Relaxed structures: Si2N2O

Films of Si2N2O with (010) faces were cut to different thicknesses. Each has the bulk's composition, and bare surfaces. The in-plane lattice was held at the bulk's, and all atoms relaxed.

The (010) surface of Si2N2O (Cmc21), 5.5 Å film, relaxed in r2SCAN (VASP):
20
Lattice="8.8882 0 0 0 4.8559 0 0 0 17.1783" pbc="T T F"
O 0 1.51 6.537
N 1.941 4.319 6.488
N 6.947 4.319 6.488
Si 1.486 0.949 6.878
Si 7.402 0.949 6.878
O 4.444 3.696 7.549
Si 2.832 3.591 7.698
Si 6.056 3.591 7.698
N 2.386 1.926 7.911
N 6.502 1.926 7.911
N 2.386 4.354 9.267
N 6.502 4.354 9.267
Si 2.832 1.163 9.48
Si 6.056 1.163 9.48
O 4.444 1.268 9.629
Si 1.486 3.377 10.3
Si 7.402 3.377 10.3
O 0 3.938 10.641
N 1.941 1.891 10.69
N 6.947 1.891 10.69

The (010) surface of Si2N2O (Cmc21), 8.3 Å film, relaxed in r2SCAN (VASP):
30
Lattice="8.8882 0 0 0 4.8559 0 0 0 19.9521" pbc="T T F"
O 0 1.517 6.522
N 1.92 4.303 6.508
N 6.968 4.303 6.508
Si 1.471 0.935 6.885
Si 7.417 0.935 6.885
O 4.444 3.65 7.464
Si 2.835 3.581 7.707
Si 6.053 3.581 7.707
N 2.375 1.911 7.923
N 6.513 1.911 7.923
N 2.51 4.316 9.285
N 6.378 4.316 9.285
Si 2.858 1.138 9.426
Si 6.03 1.138 9.426
O 4.444 1.419 9.667
O 0 3.847 10.285
Si 1.586 3.566 10.526
Si 7.302 3.566 10.526
N 1.934 1.888 10.667
N 6.954 1.888 10.667
N 2.069 4.339 12.029
N 6.819 4.339 12.029
Si 1.609 1.153 12.245
Si 7.279 1.153 12.245
O 0 1.222 12.488
Si 2.973 3.363 13.067
Si 5.915 3.363 13.067
N 2.524 1.875 13.444
N 6.364 1.875 13.444
O 4.444 3.945 13.43

The (010) surface of Si2N2O (Cmc21), 11.1 Å film, relaxed in r2SCAN (VASP):
40
Lattice="8.8882 0 0 0 4.8559 0 0 0 22.726" pbc="T T F"
O 0 1.512 6.527
N 1.918 4.297 6.523
N 6.97 4.297 6.523
Si 1.468 0.929 6.897
Si 7.42 0.929 6.897
O 4.444 3.633 7.461
Si 2.837 3.574 7.718
Si 6.051 3.574 7.718
N 2.367 1.906 7.938
N 6.521 1.906 7.938
N 2.526 4.309 9.298
N 6.363 4.309 9.298
Si 2.866 1.129 9.431
Si 6.022 1.129 9.431
O 4.444 1.426 9.659
O 0 3.804 10.205
Si 1.584 3.562 10.528
Si 7.304 3.562 10.528
N 1.951 1.884 10.68
N 6.937 1.884 10.68
N 1.951 4.312 12.046
N 6.937 4.312 12.046
Si 1.584 1.134 12.198
Si 7.304 1.134 12.198
O 0 1.376 12.521
O 4.444 3.854 13.067
Si 2.866 3.557 13.295
Si 6.022 3.557 13.295
N 2.526 1.881 13.428
N 6.363 1.881 13.428
N 2.367 4.334 14.788
N 6.521 4.334 14.788
Si 2.837 1.146 15.008
Si 6.051 1.146 15.008
O 4.444 1.205 15.265
Si 1.468 3.357 15.829
Si 7.42 3.357 15.829
N 1.918 1.869 16.203
N 6.97 1.869 16.203
O 0 3.94 16.199
